Relaxed structures: PbVCO

Shear strain was applied to PbVCO between [1-100] and [0001]. The strain is the decrease of the right angle between them, in hundredths of a radian. Only the atoms relaxed in the strained cells.

PbVCO (P3m1), relaxed in PBEsol (GPAW):
{"group": "P3m1", "cell": {"a": 3.238, "c": 6.86}, "sites": [["C", "1a", 0, 0, 0.9246], ["O", "1c", "2/3", "1/3", 0.2514], ["Pb", "1a", 0, 0, 0.562], ["V", "1c", "2/3", "1/3", 0.012]]}

PbVCO (P3m1), +0.75% shear strain between [1-100] and [0001], relaxed in PBEsol (GPAW):
{"group": "Cm", "cell": {"a": 5.607, "b": 3.237, "c": 6.86, "beta": 90.43}, "sites": [["C", "2a", 0.4992, 0.5, 0.9246], ["O", "2a", 0.3352, 0, 0.2514], ["Pb", "2a", 0.4989, 0.5, 0.562], ["V", "2a", 0.3333, 0, 0.012]]}

PbVCO (P3m1), +1.5% shear strain between [1-100] and [0001], relaxed in PBEsol (GPAW):
{"group": "Cm", "cell": {"a": 5.608, "b": 3.237, "c": 6.86, "beta": 90.86}, "sites": [["C", "2a", 0.4982, 0.5, 0.9246], ["O", "2a", 0.3371, 0, 0.2514], ["Pb", "2a", 0.4982, 0.5, 0.562], ["V", "2a", 0.3332, 0, 0.012]]}

PbVCO (P3m1), +2.25% shear strain between [1-100] and [0001], relaxed in PBEsol (GPAW):
{"group": "Cm", "cell": {"a": 5.608, "b": 3.237, "c": 6.86, "beta": 91.29}, "sites": [["C", "2a", 0.4973, 0.5, 0.9247], ["O", "2a", 0.339, 0, 0.2515], ["Pb", "2a", 0.4973, 0.5, 0.5618], ["V", "2a", 0.3331, 0, 0.012]]}
